Crystal record: Pt2Se2ClF3 (P1)

Pt2Se2ClF3 was built from PtTeCl2 (P-1) by replacing 75% of the Cl by F in an ordered pattern, then replacing Te by Se.

How was it computed?
The geometry is from rVV10 (our DFT code, 420 eV cutoff). Single-point runs followed with the hybrid HSE06 (VASP). Values from r2SCAN+rVV10 (our DFT code) follow a separate relaxation.

Computing times, on virtual CPUs of a shared AMD EPYC server
Method | k-points | One run
rVV10 (our DFT code) | 6×4×4 | 62 s on 1 CPU
r2SCAN+rVV10 (our DFT code) | 6×4×4 | 52 s on 1 CPU
DD-r2SCANH (VASP) | 4×2×2 | not given
HSE06 (VASP) | 4×2×2 | not given
One run is the wall time to compute the 8-atom cell from scratch, at fixed geometry with those k-points, plus any analysis of its bands, orbitals and charges, which differs between methods. One run of DD-r2SCANH (VASP) leaves out the run for its permittivity.

Spin-orbit coupling is left out of the properties listed below, though the crystal holds Pt. The geometry comes from the rVV10 functional, which tends to make lattice constants too large, by up to about 3%.

Where are the atoms?
Triclinic, P1 (No. 1), with a = 3.752 Å, b = 6.418 Å, c = 6.548 Å, α = 73.0°, β = 87.2°, γ = 83.9°
Cl (0.161, 0.477, 0.236)
F (0.848, 0.511, 0.816), (0.367, 0.822, 0.417), (0.636, 0.184, 0.566)
Se (0.314, 0.008, 0.768), (0.680, 0.996, 0.208)
Pt (0.229, 0.249, 0.997), (0.766, 0.752, 0.992)

What is known of its stability?
At 0 K, rVV10 finds no imaginary vibration at the zone centre.

What does the calculation predict?
Band gap (eV): rVV10 gives 1.49, HSE06 gives 2.54, r2SCAN+rVV10 gives 1.94
Formation energy (eV/atom): rVV10 gives −0.942, r2SCAN+rVV10 gives −0.982
Volume per atom (Å³): rVV10 gives 18.74, r2SCAN+rVV10 gives 18.34
Bulk modulus (GPa): rVV10 gives 27, r2SCAN+rVV10 gives 27

In rVV10 the gap is nearly direct; the conduction edge is mainly Se p and Pt d. LDA in the program GPAW disagrees on the volume per atom, giving 16.39 Å³. Local-orbital rev-vdW-DF2 in the program CP2K has no result, as its relaxation didn't settle in 14 steps. Local-orbital LDA in the program SIESTA has no result, as its relaxation didn't settle in 14 steps.